Relaxed structures: Ag2Al2GeO6

In Ag2Al2GeO6, every Ag atom was replaced by Li, Cu or Au. Each began in the structure of Ag2Al2GeO6, and the atoms and the lattice relaxed within its symmetry.

Ag2Al2GeO6 (C2/m), unstable to distortion according to a learned potential, relaxed in PBEsol (Quantum ESPRESSO):
{"group": "C2/m", "cell": {"a": 4.954, "b": 8.531, "c": 6.202, "beta": 109.79}, "sites": [["Ag", "4g", 0, 0.1713, 0], ["Al", "4h", 0, 0.3328, 0.5], ["Ge", "2c", 0, 0, 0.5], ["O", "4i", 0.2416, 0.5, 0.668], ["O", "8j", 0.2369, 0.1672, 0.6691]]}

Au2Al2GeO6 (C2/m), held on the lattice of Ag2Al2GeO6, relaxed in PBEsol (Quantum ESPRESSO):
{"group": "C2/m", "cell": {"a": 4.953, "b": 8.533, "c": 6.186, "beta": 109.4}, "sites": [["Al", "4h", 0, 0.3326, 0.5], ["Au", "4g", 0, 0.174, 0], ["Ge", "2c", 0, 0, 0.5], ["O", "4i", 0.2388, 0.5, 0.6655], ["O", "8j", 0.2364, 0.1668, 0.6653]]}
